Crystal record: HfZrTaSe6 (Cm)

The starting structure is that of HfSe2 (P-3m1), with 1/3 of the Hf replaced by Ta and 1/3 of the Hf replaced by Zr in one ordered arrangement.

Method
PBE+D3(BJ): plane-wave DFT, gave the structure

Computing times, on virtual CPUs of a shared Intel Xeon (Granite Rapids) server
Method | k-points | One run
PBE+D3(BJ) | 9×9×4 | 3.5 min on 2 CPUs
One run is the wall time to compute the 9-atom cell from scratch, at fixed geometry with those k-points, plus any analysis of its bands, orbitals and charges, which differs between methods.

The density of states is a broadened average over interpolated bands, and can be 20% or more from the value at the Fermi level itself. The k-mesh alone can make changes of about 3% in the density of states, so its trend here is hardly resolved.

Structure
The crystal is monoclinic (Cm). Its primitive cell in JSON:
{"lattice_angstrom": [[0.0, -3.6159, 0.0], [-6.8399, 1.8079, -0.046], [2.5634, 0.0, -8.3461]], "species": ["Se", "Se", "Se", "Se", "Se", "Se", "Zr", "Hf", "Ta"], "fractional": [[0.7959, 0.5919, 0.8591], [0.2012, 0.4024, 0.1326], [0.4667, 0.9334, 0.2041], [0.869, 0.7381, 0.4739], [0.1369, 0.2738, 0.5385], [0.5302, 0.0604, 0.7915], [0.9977, 0.9953, 0.998], [0.6684, 0.3368, 0.3341], [0.334, 0.668, 0.6682]]}

Properties
Property | PBE+D3(BJ)
Formation energy (eV/atom) | −1.137
Volume per atom (Å³) | 22.98
Density of states at E_F (states/eV per atom) | 0.32

It has no band gap in PBE+D3(BJ), and the states at the Fermi level are mainly Ta d, Se p and Zr d.